Relaxed structures: Ti4ZnInO2

One point defect at a time was put into Ti4ZnInO2: Ti vacancy (site 2 of 2); Zn-on-Ti antisite (site 2 of 2); Ti-on-In antisite. The perfect cell has 32 atoms. Its lattice was held, and the atoms relaxed.

A neutral Ti vacancy (site 2 of 2) in Ti4ZnInO2 (P-6m2), 32-atom cell, relaxed in r2SCAN:
{"group": "P3m1", "cell": {"a": 6.033, "c": 13.776}, "sites": [["In", "1a", 0, 0, 0.4973], ["In", "3d", 0.501, 0.002, 0.4993], ["O", "1c", "2/3", "1/3", 0.2365], ["O", "1c", "2/3", "1/3", 0.7576], ["O", "3d", 0.17, 0.3399, 0.238], ["O", "3d", 0.17, 0.34, 0.7615], ["Ti", "1a", 0, 0, 0.8404], ["Ti", "1b", "1/3", "2/3", 0.3307], ["Ti", "1b", "1/3", "2/3", 0.6715], ["Ti", "3d", 0.0038, 0.5019, 0.1582], ["Ti", "3d", 0.3297, 0.1648, 0.6724], ["Ti", "3d", 0.3304, 0.1652, 0.323], ["Ti", "3d", 0.5019, 0.0037, 0.8471], ["Zn", "1b", "1/3", "2/3", 0.0019], ["Zn", "3d", 0.3339, 0.167, 0.0028]]}

A neutral Ti vacancy (site 2 of 2) in Ti4ZnInO2 (P-6m2), 32-atom cell, relaxed in PBEsol:
{"group": "P3m1", "cell": {"a": 6.037, "c": 13.514}, "sites": [["In", "1a", 0, 0, 0.4976], ["In", "3d", 0.5008, 0.0016, 0.4993], ["O", "1c", "2/3", "1/3", 0.2368], ["O", "1c", "2/3", "1/3", 0.7583], ["O", "3d", 0.1681, 0.3361, 0.2386], ["O", "3d", 0.1687, 0.3373, 0.7608], ["Ti", "1a", 0, 0, 0.8399], ["Ti", "1b", "1/3", "2/3", 0.3289], ["Ti", "1b", "1/3", "2/3", 0.6737], ["Ti", "3d", 0.0047, 0.5024, 0.16], ["Ti", "3d", 0.3306, 0.1653, 0.3216], ["Ti", "3d", 0.3316, 0.1658, 0.6742], ["Ti", "3d", 0.501, 0.002, 0.8447], ["Zn", "1b", "1/3", "2/3", 0.0016], ["Zn", "3d", 0.3292, 0.1646, 0.0027]]}

A neutral Zn-on-Ti antisite (site 2 of 2) in Ti4ZnInO2 (P-6m2), 32-atom cell, relaxed in r2SCAN:
{"group": "P3m1", "cell": {"a": 6.033, "c": 13.776}, "sites": [["In", "1a", 0, 0, 0.5006], ["In", "3d", 0.5002, 0.0004, 0.5021], ["O", "1c", "2/3", "1/3", 0.2411], ["O", "1c", "2/3", "1/3", 0.76], ["O", "3d", 0.165, 0.3299, 0.7611], ["O", "3d", 0.1678, 0.3357, 0.2454], ["Ti", "1a", 0, 0, 0.8472], ["Ti", "1b", "1/3", "2/3", 0.3338], ["Ti", "1b", "1/3", "2/3", 0.6743], ["Ti", "3d", 0.0023, 0.5012, 0.8441], ["Ti", "3d", 0.0069, 0.5035, 0.1617], ["Ti", "3d", 0.332, 0.166, 0.6725], ["Ti", "3d", 0.333, 0.1665, 0.329], ["Zn", "1a", 0, 0, 0.1003], ["Zn", "1b", "1/3", "2/3", 0.0015], ["Zn", "3d", 0.3771, 0.1885, 0.9978]]}

A neutral Zn-on-Ti antisite (site 2 of 2) in Ti4ZnInO2 (P-6m2), 32-atom cell, relaxed in PBEsol:
{"group": "P3m1", "cell": {"a": 6.037, "c": 13.514}, "sites": [["In", "1a", 0, 0, 0.501], ["In", "3d", 0.5002, 0.0003, 0.5024], ["O", "1c", "2/3", "1/3", 0.2415], ["O", "1c", "2/3", "1/3", 0.7593], ["O", "3d", 0.1654, 0.3307, 0.7606], ["O", "3d", 0.166, 0.332, 0.2459], ["Ti", "1a", 0, 0, 0.845], ["Ti", "1b", "1/3", "2/3", 0.3321], ["Ti", "1b", "1/3", "2/3", 0.6758], ["Ti", "3d", 0.0018, 0.5009, 0.8417], ["Ti", "3d", 0.0072, 0.5036, 0.1638], ["Ti", "3d", 0.3321, 0.166, 0.6745], ["Ti", "3d", 0.3332, 0.1666, 0.3281], ["Zn", "1a", 0, 0, 0.1008], ["Zn", "1b", "1/3", "2/3", 0.0014], ["Zn", "3d", 0.3769, 0.1884, 0.9974]]}

A neutral Ti-on-In antisite in Ti4ZnInO2 (P-6m2), 32-atom cell, relaxed in r2SCAN:
{"group": "P-6m2", "cell": {"a": 6.033, "c": 13.776}, "sites": [["In", "3k", 0.5033, 0.0066, 0.5], ["O", "2i", "2/3", "1/3", 0.2433], ["O", "6n", 0.1734, 0.3468, 0.2403], ["Ti", "1b", 0, 0, 0.5], ["Ti", "2g", 0, 0, 0.1619], ["Ti", "2h", "1/3", "2/3", 0.3339], ["Ti", "6n", 0.3245, 0.1622, 0.3263], ["Ti", "6n", 0.5016, 0.0032, 0.1535], ["Zn", "1c", "1/3", "2/3", 0], ["Zn", "3j", 0.3228, 0.1614, 0]]}

A neutral Ti-on-In antisite in Ti4ZnInO2 (P-6m2), 32-atom cell, relaxed in PBEsol:
{"group": "P-6m2", "cell": {"a": 6.037, "c": 13.514}, "sites": [["In", "3k", 0.5027, 0.0054, 0.5], ["O", "2i", "2/3", "1/3", 0.2423], ["O", "6n", 0.171, 0.342, 0.2406], ["Ti", "1b", 0, 0, 0.5], ["Ti", "2g", 0, 0, 0.1602], ["Ti", "2h", "1/3", "2/3", 0.331], ["Ti", "6n", 0.3248, 0.1624, 0.3256], ["Ti", "6n", 0.5011, 0.0022, 0.1558], ["Zn", "1c", "1/3", "2/3", 0], ["Zn", "3j", 0.3286, 0.1643, 0]]}
